BaPtZn2Si (I4mm)

This crystal was derived from BaPtZn2Ge (I4mm) by replacing Ge by Si.

r2SCAN: meta-GGA DFT (our DFT code), gave the structure
HSE06: hybrid DFT (our DFT code), relaxed for itself

Computing times, on virtual CPUs of a shared AMD EPYC server
Method | k-points | One run
r2SCAN (our DFT code) | 9×9×9 | 75 s on 1 CPU
MS0 (VASP) | 9×9×9 | not given
r2SCAN+SOC (our DFT code) | 9×9×9 | 2.4 min on 1 CPU
HSE06 (our DFT code) | 7×7×7 | 1.8 min on 4 CPUs
HSEsol (our DFT code) | 7×7×7 | 71 s on 4 CPUs
One run is the wall time to compute the 5-atom cell from scratch, at fixed geometry with those k-points, plus any analysis of its bands, orbitals and charges, which differs between methods.

The plasma energy is the unscreened one, from the bands' slopes on the Fermi surface, which was sampled on a fine grid of its own, and not on the k-mesh. It is not the plasmon's energy, which is shifted by transitions between bands. Among metals that have been measured, Drude fits to optical data mostly come within 10% of such values for simple and noble metals. They are up to about 40% lower for transition metals and their compounds, and lower still for strongly correlated ones. The mean over directions is a root mean square. Spin-orbit coupling can matter with Pt: in tests on metals with 5d elements, it lowered the plasma energy by 5% typically and 17% at most. The resistivity is only the part that phonons cause in a perfect, ordered crystal, by the Boltzmann equation with harmonic phonons and no thermal expansion. In tests, half of 74 compounds measured 1.1 to 2 times r2SCAN's value, or 1.2 to 2.1 times PBEsol's, in part from their defects. A quarter measured more, carbides often several times as much, and a few about a third less than was computed. Spin-orbit coupling is left out, and can matter with Pt: in tests with Ta, W, Re, Ir and Pt, leaving it out put the resistivity 4 to 36% low. The mean over directions is the inverse of the mean conductivity, and is near a polycrystal's value. HSE06 tends to make a metal's bands too wide and its moments too large, so a GGA is often nearer to measurement.

Property | Method and value
Formation energy (eV/atom) | r2SCAN gives −0.548, HSE06 gives −0.539
Volume per atom (Å³) | r2SCAN gives 20.60, HSE06 gives 20.89
Resistivity from phonons at 300 K (mean over directions), in μΩ cm | r2SCAN gives 24.8
Drude plasma energy (mean over directions), in eV | r2SCAN gives 4.51

It has no band gap in r2SCAN. It has none in HSE06 or HSEsol either. BLYP in the program VASP disagrees on the volume per atom, giving 22.72 Å³.

At 0 K, r2SCAN finds no imaginary vibration in a supercell of 135 atoms.

data_BaPtZn2Si
_symmetry_space_group_name_H-M 'I4mm'
_symmetry_Int_Tables_number 107
_cell_length_a 4.453
_cell_length_b 4.453
_cell_length_c 10.389
_cell_angle_alpha 90
_cell_angle_beta 90
_cell_angle_gamma 90
loop_
_atom_site_label
_atom_site_fract_x
_atom_site_fract_y
_atom_site_fract_z
Zn1 0 0.5 0.2526
Si1 0 0 0.3808
Ba1 0 0 0.0014
Pt1 0 0 0.6135